Relaxed structures: As4Se3S3

A uniaxial stress strained a sheet of As4Se3S3 along a shortest lattice vector. Positive strain is tensile. The atoms and the rest of the lattice relaxed, so that the only stress is the imposed one.

A sheet of As4Se3S3, -1% uniaxial strain along a shortest lattice vector, relaxed in PBE (GPAW) (doubtful):
10
Lattice="4.4881 0 0 0 11.7458 0 0 0 15.889" pbc="T T F"
S 2.378 4.681 6.62
S 2.378 9.929 6.62
As 3.903 3.073 7.26
As 3.903 11.537 7.26
Se 0.342 7.305 7.487
S 2.577 1.432 8.21
As 1.747 5.622 8.597
As 1.747 8.988 8.597
Se 0.135 3.949 9.396
Se 0.135 10.66 9.396

A sheet of As4Se3S3, +1% uniaxial strain along a shortest lattice vector, relaxed in PBE (GPAW) (doubtful):
10
Lattice="4.5788 0 0 0 11.6932 0 0 0 15.889" pbc="T T F"
S 2.429 4.667 6.63
S 2.429 9.877 6.63
As 3.969 3.07 7.248
As 3.969 11.475 7.248
Se 0.368 7.272 7.511
S 2.648 1.426 8.192
As 1.769 5.584 8.61
As 1.769 8.96 8.61
Se 0.141 3.922 9.383
Se 0.141 10.622 9.383

A sheet of As4Se3S3, +2% uniaxial strain along a shortest lattice vector, relaxed in PBE (GPAW) (doubtful):
10
Lattice="4.6241 0 0 0 11.6679 0 0 0 15.889" pbc="T T F"
S 2.454 4.661 6.636
S 2.454 9.852 6.636
As 4.002 3.068 7.241
As 4.002 11.445 7.241
Se 0.381 7.256 7.524
S 2.684 1.422 8.183
As 1.781 5.566 8.616
As 1.781 8.947 8.616
Se 0.144 3.908 9.377
Se 0.144 10.605 9.377

A sheet of As4Se3S3, +2% uniaxial strain along a shortest lattice vector, other dimensions held, relaxed in PBE (GPAW) (doubtful):
10
Lattice="4.6241 0 0 0 11.7192 0 0 0 15.889" pbc="T T F"
S 2.452 4.671 6.635
S 2.452 9.906 6.635
As 4 3.08 7.247
As 4 11.497 7.247
Se 0.389 7.288 7.515
S 2.69 1.429 8.193
As 1.78 5.59 8.61
As 1.78 8.986 8.61
Se 0.142 3.936 9.377
Se 0.142 10.641 9.377
